Relaxed structures: LaCoIrGe2

In LaCoIrGe2, every Co atom was replaced by Pd or Pt. Each began in the structure of LaCoIrGe2, and the atoms and the lattice relaxed within its symmetry.

LaCoIrGe2 (I-4m2), relaxed in BLYP (VASP):
{"group": "I-4m2", "cell": {"a": 4.221, "c": 10.907}, "sites": [["Co", "2c", 0, 0.5, 0.25], ["Ge", "4e", 0, 0, 0.3684], ["Ir", "2d", 0, 0.5, 0.75], ["La", "2a", 0, 0, 0]]}

LaCoIrGe2 (I-4m2), relaxed in N12 (VASP):
{"group": "I-4m2", "cell": {"a": 4.07, "c": 10.462}, "sites": [["Co", "2c", 0, 0.5, 0.25], ["Ge", "4e", 0, 0, 0.3727], ["Ir", "2d", 0, 0.5, 0.75], ["La", "2a", 0, 0, 0]]}

LaCoIrGe2 (I-4m2), relaxed in LAK (VASP):
{"group": "I-4m2", "cell": {"a": 4.163, "c": 10.725}, "sites": [["Co", "2c", 0, 0.5, 0.25], ["Ge", "4e", 0, 0, 0.3693], ["Ir", "2d", 0, 0.5, 0.75], ["La", "2a", 0, 0, 0]]}

LaCoIrGe2 (I-4m2), relaxed in HSE06 (our DFT code):
{"group": "I-4m2", "cell": {"a": 4.113, "c": 10.506}, "sites": [["Co", "2c", 0, 0.5, 0.25], ["Ge", "4e", 0, 0, 0.3697], ["Ir", "2d", 0, 0.5, 0.75], ["La", "2a", 0, 0, 0]]}

LaPdIrGe2 (I-4m2), relaxed in PBEsol (our DFT code):
{"group": "I-4m2", "cell": {"a": 4.198, "c": 10.532}, "sites": [["Ge", "4e", 0, 0, 0.3773], ["Ir", "2d", 0, 0.5, 0.75], ["La", "2a", 0, 0, 0], ["Pd", "2c", 0, 0.5, 0.25]]}

LaPdIrGe2 (I-4m2), relaxed in BLYP (VASP):
{"group": "I-4m2", "cell": {"a": 4.465, "c": 10.483}, "sites": [["Ge", "4e", 0, 0, 0.3696], ["Ir", "2d", 0, 0.5, 0.75], ["La", "2a", 0, 0, 0], ["Pd", "2c", 0, 0.5, 0.25]]}

LaPdIrGe2 (I-4m2), relaxed in N12 (VASP):
{"group": "I-4m2", "cell": {"a": 4.193, "c": 10.474}, "sites": [["Ge", "4e", 0, 0, 0.3782], ["Ir", "2d", 0, 0.5, 0.75], ["La", "2a", 0, 0, 0], ["Pd", "2c", 0, 0.5, 0.25]]}

LaPdIrGe2 (I-4m2), relaxed in LAK (VASP):
{"group": "I-4m2", "cell": {"a": 4.372, "c": 10.453}, "sites": [["Ge", "4e", 0, 0, 0.3719], ["Ir", "2d", 0, 0.5, 0.75], ["La", "2a", 0, 0, 0], ["Pd", "2c", 0, 0.5, 0.25]]}

LaPdIrGe2 (I-4m2), relaxed in HSE06 (our DFT code):
{"group": "I-4m2", "cell": {"a": 4.263, "c": 10.427}, "sites": [["Ge", "4e", 0, 0, 0.3743], ["Ir", "2d", 0, 0.5, 0.75], ["La", "2a", 0, 0, 0], ["Pd", "2c", 0, 0.5, 0.25]]}

LaPtIrGe2 (I-4m2), relaxed in PBEsol (our DFT code):
{"group": "I-4m2", "cell": {"a": 4.134, "c": 10.759}, "sites": [["Ge", "4e", 0, 0, 0.3811], ["Ir", "2d", 0, 0.5, 0.75], ["La", "2a", 0, 0, 0], ["Pt", "2c", 0, 0.5, 0.25]]}

LaPtIrGe2 (I-4m2), relaxed in BLYP (VASP) (doubtful: it relaxed to a cell whose proportions differ from the given one's by over 8%):
{"group": "I-4m2", "cell": {"a": 4.475, "c": 10.498}, "sites": [["Ge", "4e", 0, 0, 0.3698], ["Ir", "2d", 0, 0.5, 0.75], ["La", "2a", 0, 0, 0], ["Pt", "2c", 0, 0.5, 0.25]]}

LaPtIrGe2 (I-4m2), relaxed in N12 (VASP):
{"group": "I-4m2", "cell": {"a": 4.129, "c": 10.701}, "sites": [["Ge", "4e", 0, 0, 0.3818], ["Ir", "2d", 0, 0.5, 0.75], ["La", "2a", 0, 0, 0], ["Pt", "2c", 0, 0.5, 0.25]]}

LaPtIrGe2 (I-4m2), relaxed in LAK (VASP):
{"group": "I-4m2", "cell": {"a": 4.259, "c": 10.798}, "sites": [["Ge", "4e", 0, 0, 0.3771], ["Ir", "2d", 0, 0.5, 0.75], ["La", "2a", 0, 0, 0], ["Pt", "2c", 0, 0.5, 0.25]]}

LaPtIrGe2 (I-4m2), relaxed in HSE06 (our DFT code):
{"group": "I-4m2", "cell": {"a": 4.136, "c": 10.866}, "sites": [["Ge", "4e", 0, 0, 0.3803], ["Ir", "2d", 0, 0.5, 0.75], ["La", "2a", 0, 0, 0], ["Pt", "2c", 0, 0.5, 0.25]]}

LaPdIrGe2 (I-4m2), held on the lattice of LaCoIrGe2, relaxed in r2SCAN (our DFT code):
{"group": "I-4m2", "cell": {"a": 4.11, "c": 10.632}, "sites": [["Ge", "4e", 0, 0, 0.3796], ["Ir", "2d", 0, 0.5, 0.75], ["La", "2a", 0, 0, 0], ["Pd", "2c", 0, 0.5, 0.25]]}

LaPdIrGe2 (I-4m2), held on the lattice of LaCoIrGe2, relaxed in PBEsol (our DFT code):
{"group": "I-4m2", "cell": {"a": 4.078, "c": 10.529}, "sites": [["Ge", "4e", 0, 0, 0.3813], ["Ir", "2d", 0, 0.5, 0.75], ["La", "2a", 0, 0, 0], ["Pd", "2c", 0, 0.5, 0.25]]}

LaPdIrGe2 (I-4m2), held on the lattice of LaCoIrGe2, relaxed in BLYP (VASP):
{"group": "I-4m2", "cell": {"a": 4.223, "c": 10.9}, "sites": [["Ge", "4e", 0, 0, 0.3781], ["Ir", "2d", 0, 0.5, 0.75], ["La", "2a", 0, 0, 0], ["Pd", "2c", 0, 0.5, 0.25]]}

LaPdIrGe2 (I-4m2), held on the lattice of LaCoIrGe2, relaxed in N12 (VASP):
{"group": "I-4m2", "cell": {"a": 4.07, "c": 10.461}, "sites": [["Ge", "4e", 0, 0, 0.382], ["Ir", "2d", 0, 0.5, 0.75], ["La", "2a", 0, 0, 0], ["Pd", "2c", 0, 0.5, 0.25]]}

LaPdIrGe2 (I-4m2), held on the lattice of LaCoIrGe2, relaxed in LAK (VASP):
{"group": "I-4m2", "cell": {"a": 4.163, "c": 10.725}, "sites": [["Ge", "4e", 0, 0, 0.3791], ["Ir", "2d", 0, 0.5, 0.75], ["La", "2a", 0, 0, 0], ["Pd", "2c", 0, 0.5, 0.25]]}

LaPdIrGe2 (I-4m2), held on the lattice of LaCoIrGe2, relaxed in HSE06 (our DFT code):
{"group": "I-4m2", "cell": {"a": 4.113, "c": 10.507}, "sites": [["Ge", "4e", 0, 0, 0.3802], ["Ir", "2d", 0, 0.5, 0.75], ["La", "2a", 0, 0, 0], ["Pd", "2c", 0, 0.5, 0.25]]}
